Computed properties of CuInW2Se8 (C2/c)

CuInW2Se8 was modelled from CuInW2O8 (C2/c) by replacing O by Se.

GPAW relaxed the cell in PBEsol, with GPAW's PBE PAW data sets, plane waves to 800 eV, Gaussian smearing of 0.1 eV.

Computing times, on virtual CPUs of a shared Intel Xeon server
Method | k-points | One run
PBEsol (GPAW) | 4×4×5 | 11 min on 8 CPUs
HSE06 (VASP) | 2×2×3 | not given
One run is the wall time to compute the 24-atom cell from scratch, at fixed geometry with those k-points, plus any analysis of its bands, orbitals and charges, which differs between methods.

The density of states is a broadened average over interpolated bands, and can be 20% or more from the value at the Fermi level itself.

{"space_group": "C2/c (No. 15)", "abc_angstrom": [11.349, 15.177, 6.235], "angles": [90, 91.23, 90], "sites": [["Se", "8f", 0.1119, 0.1849, 0.0814], ["Se", "8f", 0.1271, 0.6958, 0.1147], ["Se", "8f", 0.1327, 0.462, 0.0498], ["Se", "8f", 0.1277, 0.0482, 0.5771], ["Cu", "4e", 0, 0.1596, 0.75], ["In", "4e", 0, 0.341, 0.25], ["W", "8f", 0.2405, 0.0847, 0.2549]]}

Formation energy (eV/atom): PBEsol gives −0.164
Volume per atom (Å³): PBEsol gives 22.37
Density of states within 0.4 eV of E_F (states/eV per atom): PBEsol gives 0.44

It has no band gap in PBEsol, and the states at the Fermi level are mainly Se p and W d. The machine-learned potential PET-MAD-S 1.6 has no result, as it relaxes the crystal to another structure.